Relaxed structures: WMoCu3Al3

A uniaxial stress strained WMoCu3Al3 along [100]. Positive strain is tensile. Indices refer to the conventional cell of the ordered crystal (Pmm2). On the tetragonal axes of the simpler crystal in which Al and Cu aren't told apart, [100] is of the type <100>. The atoms and the rest of the lattice relaxed, so that the only stress is the imposed one.

WMoCu3Al3 (Pmm2), relaxed in PBE (VASP):
{"group": "Pmm2", "cell": {"a": 3.7, "b": 3.702, "c": 8.228}, "sites": [["Al", "1a", 0, 0, 0.5085], ["Al", "1c", 0.5, 0, 0.2494], ["Al", "1d", 0.5, 0.5, 0.991], ["Cu", "1b", 0, 0.5, 0.252], ["Cu", "1b", 0, 0.5, 0.7488], ["Cu", "1c", 0.5, 0, 0.7495], ["Mo", "1a", 0, 0, 0.99], ["W", "1d", 0.5, 0.5, 0.5109]]}

WMoCu3Al3 (Pmm2), -1.6% uniaxial strain along [100], relaxed in PBE (VASP):
{"group": "Pmm2", "cell": {"a": 3.641, "b": 3.741, "c": 8.256}, "sites": [["Al", "1a", 0, 0, 0.5098], ["Al", "1c", 0.5, 0, 0.2487], ["Al", "1d", 0.5, 0.5, 0.9924], ["Cu", "1b", 0, 0.5, 0.251], ["Cu", "1b", 0, 0.5, 0.7507], ["Cu", "1c", 0.5, 0, 0.7477], ["Mo", "1a", 0, 0, 0.9897], ["W", "1d", 0.5, 0.5, 0.51]]}

WMoCu3Al3 (Pmm2), -0.8% uniaxial strain along [100], relaxed in PBE (VASP):
{"group": "Pmm2", "cell": {"a": 3.67, "b": 3.722, "c": 8.24}, "sites": [["Al", "1a", 0, 0, 0.5092], ["Al", "1c", 0.5, 0, 0.2491], ["Al", "1d", 0.5, 0.5, 0.9916], ["Cu", "1b", 0, 0.5, 0.2515], ["Cu", "1b", 0, 0.5, 0.7498], ["Cu", "1c", 0.5, 0, 0.7486], ["Mo", "1a", 0, 0, 0.9899], ["W", "1d", 0.5, 0.5, 0.5104]]}

WMoCu3Al3 (Pmm2), +0.8% uniaxial strain along [100], relaxed in PBE (VASP):
{"group": "Pmm2", "cell": {"a": 3.684, "b": 3.729, "c": 8.215}, "sites": [["Al", "1a", 0, 0, 0.4922], ["Al", "1b", 0, 0.5, 0.7502], ["Al", "1d", 0.5, 0.5, 0.0097], ["Cu", "1b", 0, 0.5, 0.2496], ["Cu", "1c", 0.5, 0, 0.2522], ["Cu", "1c", 0.5, 0, 0.7476], ["Mo", "1a", 0, 0, 0.0099], ["W", "1d", 0.5, 0.5, 0.4886]]}

WMoCu3Al3 (Pmm2), +1.6% uniaxial strain along [100], relaxed in PBE (VASP):
{"group": "Pmm2", "cell": {"a": 3.663, "b": 3.759, "c": 8.211}, "sites": [["Al", "1a", 0, 0, 0.493], ["Al", "1b", 0, 0.5, 0.7498], ["Al", "1d", 0.5, 0.5, 0.0103], ["Cu", "1b", 0, 0.5, 0.2487], ["Cu", "1c", 0.5, 0, 0.2531], ["Cu", "1c", 0.5, 0, 0.7471], ["Mo", "1a", 0, 0, 0.0097], ["W", "1d", 0.5, 0.5, 0.4882]]}

WMoCu3Al3 (Pmm2), +1.6% uniaxial strain along [100], other dimensions held, relaxed in PBE (VASP):
{"group": "Pmm2", "cell": {"a": 3.702, "b": 3.759, "c": 8.229}, "sites": [["Al", "1a", 0, 0, 0.4919], ["Al", "1b", 0, 0.5, 0.75], ["Al", "1d", 0.5, 0.5, 0.0103], ["Cu", "1b", 0, 0.5, 0.2495], ["Cu", "1c", 0.5, 0, 0.2526], ["Cu", "1c", 0.5, 0, 0.7473], ["Mo", "1a", 0, 0, 0.0101], ["W", "1d", 0.5, 0.5, 0.4883]]}
